Trigonal Mg2Be3S2Se3 from first principles

Mg2Be3S2Se3 was built from Hg2Zn3S2Se3 (R3m; itself made from ZnSe by substitution) by replacing Hg by Mg, then replacing Zn by Be.

Method
Structure relaxed by r2SCAN in a DFT program. Also run on that structure: the hybrid HSE06. Relaxed separately: PBEsol.

Computing times, on virtual CPUs of a shared Intel Xeon server
Method | k-points | One run
r2SCAN | 7×7×7 | 2.6 min on 1 CPU
PBEsol | 7×7×7 | 88 s on 1 CPU
HSE06 | 4×4×4 | 81 s on 2 CPUs
HISS | 4×4×4 | 75 s on 2 CPUs
One run is the wall time to compute the 10-atom cell from scratch, at fixed geometry with those k-points, plus any analysis of its bands, orbitals and charges, which differs between methods.

The formation energy's elemental references include the S8 molecule.

Structure
{"space_group": "R3m (No. 160, hexagonal axes)", "abc_angstrom": [3.769, 3.769, 47.195], "angles": [90, 90, 120], "sites": [["S", "3a", 0, 0, 0.6519], ["S", "3a", 0, 0, 0.85], ["Be", "3a", 0, 0, 0.9985], ["Be", "3a", 0, 0, 0.6077], ["Be", "3a", 0, 0, 0.394], ["Se", "3a", 0, 0, 0.2586], ["Se", "3a", 0, 0, 0.441], ["Se", "3a", 0, 0, 0.0456], ["Mg", "3a", 0, 0, 0.2042], ["Mg", "3a", 0, 0, 0.7986]]}

Properties
Property | Method and value
Band gap (eV) | r2SCAN gives 2.78, HSE06 gives 3.21, PBEsol gives 2.03
Formation energy (eV/atom) | r2SCAN gives −1.153, PBEsol gives −0.976
Volume per atom (Å³) | r2SCAN gives 19.36, PBEsol gives 19.05
Mean static permittivity | r2SCAN gives 7.7, PBEsol gives 8.1
Harmonic-mean electron mass (m_e) | r2SCAN gives 0.391, PBEsol gives 0.386

In r2SCAN the gap is indirect; the valence edge is mainly Se p.

Stability
At 0 K, r2SCAN finds no imaginary vibration at the zone centre.